In2Al2V2O9 (Pbam)

The starting structure is that of Bi2Al4O9 (Pbam), with the Al on one of its sites replaced by V, and Bi replaced by In.

Method
VASP relaxed the atoms and the lattice in PBE+U, with PBE PAW potentials (O, Al, V_pv, In_d), a 520 eV cutoff, Gaussian smearing of 0.05 eV, U = 3.25 eV on V d and 3×3×4 k-points along the computed cell's own vectors. r2SCAN was run once at that geometry, with no U, from the same starting spins. The spins are collinear and spin–orbit coupling is left out, so no moment has an orbital part. An atom's moment is the part within a sphere round it, so the atoms' moments needn't add up to the cell's. In a test, such moments on V to Ni lay typically 0.2 to 0.4 μB from measured ordered moments. In a test, a search of spin orders like the one below ended with antiparallel spins for three in four known antiferromagnets, and with parallel ones for seven in eight ferromagnets.

Computing times, on virtual CPUs of a shared Intel Xeon server
Method | k-points | Work | Runs | Total CPU time
PBE+U (VASP) | 3×3×4 | 1 cell of 30 atoms, relaxed | 4 | 2.3 h
r2SCAN (VASP) | 3×3×4 | 1 cell of 30 atoms, fixed geometry | 1 | 71 min
A total includes any relaxation, mostly from another method's geometry, and further runs for band edges, spin states, other properties or references, whose cells and meshes can differ.

The PBE+U formation energy is against the pure elements, each relaxed by the same method but with no U on V. It includes the fitted corrections of Wang et al. (2021) that the Materials Project uses: −0.687 eV for each O and −1.700 eV for each V. In a test on known compounds, such values lay typically 0.05 eV per atom from measured enthalpies, and over 0.18 in one case of ten. It doesn't show whether the crystal is stable against other compounds.

Structure
The crystal is orthorhombic, Pbam (No. 55), with a = 7.696 Å, b = 7.729 Å, c = 6.122 Å. These and the sites are of the conventional cell, and the computed one has 30 atoms.

Element | Site | Position | Spin moment in PBE+U (μB) | Spin moment in r2SCAN (μB)
O | 4g | 0.1395, 0.4089, 0 | 0.00 | 0.01
O | 4h | 0.1296, 0.3950, 1/2 | 0.00 | 0.00
O | 8i | 0.3541, 0.1955, 0.2555 | −0.03 | −0.04
O | 2b | 0, 0, 1/2 | −0.01 | −0.01
Al | 4h | 0.3522, 0.3277, 1/2 | 0.00 | 0.00
V | 4f | 0, 1/2, 0.2530 | 1.04 | 1.02
In | 4g | 0.1464, 0.1243, 0 | 0.00 | 0.00

Results
Net spin moment of the 30-atom cell: PBE+U gives 4.00 μB, r2SCAN gives 4.00 μB
Formation energy: PBE+U gives −2.513 eV/atom
Volume: PBE+U gives 12.14 Å³ per atom

In PBE+U the state given has parallel spins, and a gap at the computed k-points. Its spins started with sizes of 3 μB on V. The crystal was first relaxed from a start with parallel spins, and two other patterns of signs were then tried at that geometry. The first state is the one given. The nearest other had antiparallel spins that cancel, and lay within 1 meV per atom of V of it, above or below. So small a difference leaves the true order open. The relaxation kept the symmetry of the atoms and their starting spins. Any distortions of under 0.02 Å were then averaged out.